Orthorhombic Dy3Os6Ni2B6 from first principles

The starting structure is that of Y3Os8B6 (Fmmm), with Y replaced by Dy, and the Os on one of its sites replaced by Ni.

VASP relaxed the atoms and the lattice in PBE, with PBE PAW potentials (B, Ni_pv, Dy_3, Os), a 520 eV cutoff, Gaussian smearing of 0.1 eV and 6×6×6 k-points along the computed cell's own vectors. The spins are collinear and spin–orbit coupling is left out, so no moment has an orbital part. An atom's moment is the part within a sphere round it, so the atoms' moments needn't add up to the cell's.

Computing times, on virtual CPUs of a shared Intel Xeon server
Method | k-points | Work | Runs | Total CPU time
PBE (VASP) | 6×6×6 | 1 cell of 17 atoms, relaxed | 4 | 1.8 h
A total includes any relaxation, mostly from another method's geometry, and further runs for band edges, spin states, other properties or references, whose cells and meshes can differ.

The 4f electrons of Dy are frozen in the core, as in Dy³⁺, so no computed moment includes theirs. By Hund's rules the free ion has 10 μB, from spin and orbit together, and a crystal's field can lower that. The PBE formation energy is against the pure elements, each relaxed by the same method, and has no fitted corrections. In a test on known compounds, such values lay typically 0.05 eV per atom from measured enthalpies, and over 0.18 in one case of ten. It doesn't show whether the crystal is stable against other compounds.

The crystal is orthorhombic, Fmmm (No. 69), with a = 5.449 Å, b = 9.728 Å, c = 16.961 Å. These and the sites are of the conventional cell, and the computed one has 17 atoms.

Element | Site | Position | Spin moment in PBE, without the 4f electrons of Dy (μB)
B | 16m | 0, 0.1599, 0.3227 | 0.00
B | 8h | 0, 0.3344, 0 | 0.00
Ni | 8f | 1/4, 1/4, 1/4 | 0.00
Dy | 4a | 0, 0, 0 | 0.00
Dy | 8i | 0, 0, 0.1857 | 0.00
Os | 8i | 0, 0, 0.4095 | 0.00
Os | 16j | 1/4, 1/4, 0.0901 | 0.00

Net spin moment of the 17-atom cell, without the 4f electrons of Dy: PBE gives 0.00 μB
Formation energy: PBE gives −0.375 eV/atom
Volume: PBE gives 13.22 Å³ per atom

In PBE the state given has no atom with a moment of 0.1 μB or more, and no gap or one of under 0.1 eV. Its spins started with sizes of 1.5 μB on Ni. The crystal was first relaxed from a start with parallel spins, and one other pattern of signs was then tried at that geometry. That ended with much the same moments as the first. An order that wasn't tried may lie lower. The relaxation kept the symmetry of the atoms and their starting spins. Any distortions of under 0.02 Å were then averaged out.